Crystal record: CdZnNBr (R3m)

This crystal was modelled from MgZnNI (R3m; itself made from MgSe by substitution) by replacing I by Br, then replacing Mg by Cd.

Method
We optimised the atoms and lattice with plane-wave PBE+D3(BJ) in VASP, keeping the symmetry. For comparison we relaxed it with the machine-learned potential PET-OMat-S+D3(BJ).

Computing times, on virtual CPUs of a shared server
Method | k-points | One run
PBE+D3(BJ) (VASP) | 9×9×9 | 63 s on 1 CPU
PET-OMat-S+D3(BJ) | n/a | under 1 s on 1 CPU
One run is the wall time to compute the 4-atom cell from scratch, at fixed geometry with those k-points, plus any analysis of its bands, orbitals and charges, which differs between methods.

The formation energy's elemental references include the Br2 molecule.

Structure
The crystal is trigonal (R3m). Its primitive cell in JSON:
{"lattice_angstrom": [[1.7339, 3.0031, 0.0], [-1.7339, 3.0031, 0.0], [0.0, -2.0021, 6.4186]], "species": ["N", "Cd", "Zn", "Br"], "fractional": [[0.7373, 0.7373, 0.2119], [0.4774, 0.4774, 0.4323], [0.0354, 0.0354, 0.1061], [0.2499, 0.2499, 0.7498]]}

Stability
At 0 K, PET-OMat-S+D3(BJ) finds almost no stiffness against one strain.

Properties
Property | Method and value
Formation energy (eV/atom) | PBE+D3(BJ) gives −0.086, PET-OMat-S+D3(BJ) gives −0.142
Volume per atom (Å³) | PBE+D3(BJ) gives 16.71, PET-OMat-S+D3(BJ) gives 16.62

It has no band gap in PBE+D3(BJ).